Cubic MgNbIrZn from first principles

MgNbIrZn was modelled from MgTiIrZn (F-43m) by replacing Ti by Nb.

Our DFT code relaxed the cell in r2SCAN, with our DFT code's soft PAW datasets, plane waves to 500 eV, Gaussian smearing of 0.1 eV. A copy was also relaxed with the hybrid HSE06 (our DFT code), PBEsol (our DFT code) and the machine-learned potential SevenNet-0.

Computing times, on virtual CPUs of a shared AMD EPYC server
Method | k-points | One run
r2SCAN (our DFT code) | 10×10×10 | 31 s on 1 CPU
PBEsol (our DFT code) | 10×10×10 | 23 s on 1 CPU
r2SCAN+rVV10 (VASP) | 10×10×10 | not given
HSE06 (our DFT code) | 10×10×10 | 54 s on 6 CPUs
SevenNet-0 | n/a | under 1 s on 1 CPU
PBEsol+DMFT (w2dynamics) | 16×16×16 | not given
One run is the wall time to compute the 4-atom cell from scratch, at fixed geometry with those k-points, plus any analysis of its bands, orbitals and charges, which differs between methods. DMFT's k-points and times are for primitive cells, which can have fewer atoms, and one run covers its bands and all the iterations of its loop.

Spin-orbit coupling is left out of the properties listed below, though the crystal holds Ir.

The crystal is cubic, F-43m (No. 216), with a = 6.298 Å. Its sites are Mg 4a (0, 0, 0); Nb 4b (0, 0, 1/2); Zn 4d (1/4, 1/4, 3/4); Ir 4c (1/4, 1/4, 1/4).

At 0 K, r2SCAN finds no imaginary vibration at the zone centre, though SevenNet-0 finds it unstable, with imaginary vibration in a supercell of 32 atoms (down to 49i cm⁻¹).

Property | Method and value
Band gap (eV) | r2SCAN gives 0.19, HSE06 gives 0.41, PBEsol gives 0.12
Formation energy (eV/atom) | r2SCAN gives −0.395, HSE06 gives −0.416, PBEsol gives −0.320, SevenNet-0 gives −0.307
Volume per atom (Å³) | r2SCAN gives 15.62, HSE06 gives 15.53, PBEsol gives 15.40, SevenNet-0 gives 16.20
Bulk modulus (GPa) | HSE06 gives 171, PBEsol gives 169, SevenNet-0 gives 148
Harmonic-mean electron mass (m_e) | HSE06 gives 0.419
Harmonic-mean hole mass (m_e) | HSE06 gives 0.54
Shear modulus (GPa) | HSE06 gives 65, PBEsol gives 60, SevenNet-0 gives 20
Debye temperature from elasticity (K) | HSE06 gives 340, PBEsol gives 328, SevenNet-0 gives 191
Highest TO phonon at Γ (cm⁻¹) | r2SCAN gives 307, HSE06 gives 311, PBEsol gives 307, SevenNet-0 gives 247

Dynamical mean-field theory (PBEsol+DMFT in w2dynamics; U = 3 eV and J = 0.48 eV on Nb d) describes the paramagnet at 600 K. Such results depend on U and J. The paramagnet is a semimetal, or has a gap too narrow to survive at this temperature. It has no large unscreened d moment.